Monoclinic TaNb2WMo4 from first principles

This crystal was built from TaNb3Mo4 (P2/m; itself made from NbMo by substitution) by replacing 33.3% of the Nb by W in an ordered pattern.

How was it computed?
We optimised the atoms and lattice with plane-wave r2SCAN, keeping the symmetry. For comparison we relaxed it with the hybrid HSE06, PBEsol and the machine-learned potential PET-OMat-S.

Computing times, on virtual CPUs of a shared Intel Xeon server
Method | k-points | One run
r2SCAN | 15×5×8 | 1.8 min on 2 CPUs
PBEsol | 15×5×8 | 2.8 min on 1 CPU
r2SCAN+SOC | 15×5×8 | 1.7 min on 4 CPUs
HSE06 | 12×4×7 | 78 s on 8 CPUs
PET-OMat-S | n/a | under 1 s on 1 CPU
One run is the wall time to compute the 8-atom cell from scratch, at fixed geometry with those k-points, plus any analysis of its bands, orbitals and charges, which differs between methods.

HSE06 tends to make a metal's bands too wide and its moments too large, so a GGA is often nearer to measurement. The density of states is a broadened average over interpolated bands, and can be 20% or more from the value at the Fermi level itself.

Where are the atoms?
data_TaNb2WMo4
_symmetry_space_group_name_H-M 'P2/m'
_symmetry_Int_Tables_number 10
_cell_length_a 2.788
_cell_length_b 8.987
_cell_length_c 5.322
_cell_angle_alpha 90
_cell_angle_beta 99.67
_cell_angle_gamma 90
loop_
_atom_site_label
_atom_site_fract_x
_atom_site_fract_y
_atom_site_fract_z
W1 0.5 0 0
Nb1 0.5 0.5 0
Nb2 0 0 0.5
Mo1 0.2522 0.247 0.249
Ta1 0 0.5 0.5

What does the calculation predict?
Property | r2SCAN | HSE06 | PBEsol | PET-OMat-S
Formation energy (eV/atom) | −0.086 | −0.087 | −0.088 | −0.070
Volume per atom (Å³) | 16.43 | 16.25 | 16.10 | 16.66
Bulk modulus (GPa) | 245 | n/a | 252 | 229
Density of states within 0.4 eV of E_F (states/eV per atom) | 0.55 | 0.47 | 0.56 | n/a
Shear modulus (GPa) | 96 | n/a | 104 | 78
Debye temperature from elasticity (K) | 375 | n/a | 388 | 340

It has no band gap in r2SCAN. It has none in HSE06 either.

What is known of its stability?
At 0 K, PBEsol finds no imaginary vibration at the zone centre. Its r2SCAN energy of mixing from TaNb3Mo4 and TaW3Mo4 in the P2/m structure is −11 meV/atom.